Relaxed structures: W2ReS6

Sheets with different numbers of layers were taken from layered W2ReS6, stacked as in the bulk. Each sheet stands free in vacuum, and its atoms and in-plane lattice relaxed.

W2ReS6 (Cm), relaxed in PBE+D3(BJ) (GPAW):
{"group": "Cm", "cell": {"a": 12.216, "b": 3.137, "c": 9.408, "beta": 121.44}, "sites": [["Re", "2a", 0.3344, 0, 0.6667], ["S", "2a", 0.061, 0.5, 0.8581], ["S", "2a", 0.1628, 0.5, 0.586], ["S", "2a", 0.2293, 0, 0.1925], ["S", "2a", 0.3278, 0, 0.9162], ["S", "2a", 0.3966, 0.5, 0.5277], ["S", "2a", 0.4951, 0.5, 0.252], ["W", "2a", 0.0005, 0, 0.9997], ["W", "2a", 0.1673, 0.5, 0.3323]]}

A sheet of W2ReS6 (Cm), 1 layer, relaxed in PBE+D3(BJ) (GPAW):
9
Lattice="3.1511 0 0 -1.5756 8.098 0 0 0 16.1847" pbc="T T F"
S 0 1.819 6.514
S 1.576 4.483 6.479
S 0 7.192 6.51
W 1.576 0.914 8.093
Re 0 3.625 8.093
W 1.576 6.274 8.093
S 0 1.819 9.672
S 1.576 4.483 9.707
S 0 7.192 9.676

A sheet of W2ReS6 (Cm), 2 layers, relaxed in PBE+D3(BJ) (GPAW):
18
Lattice="3.1437 0 0 -1.5718 8.1164 0 0 0 22.2314" pbc="T T F"
S 0 1.814 6.506
S 1.572 4.49 6.511
S 0 7.21 6.498
W 1.572 0.904 8.09
Re 0 3.601 8.088
W 1.572 6.314 8.092
S 0 1.812 9.677
S 1.572 4.495 9.684
S 0 7.209 9.682
S 0 5.406 12.538
S 0 0.004 12.55
S 1.572 2.722 12.561
W 0 1.811 14.147
Re 1.572 4.52 14.142
W 0 7.222 14.142
S 0 -0.001 15.737
S 1.572 2.729 15.725
S 0 5.401 15.725
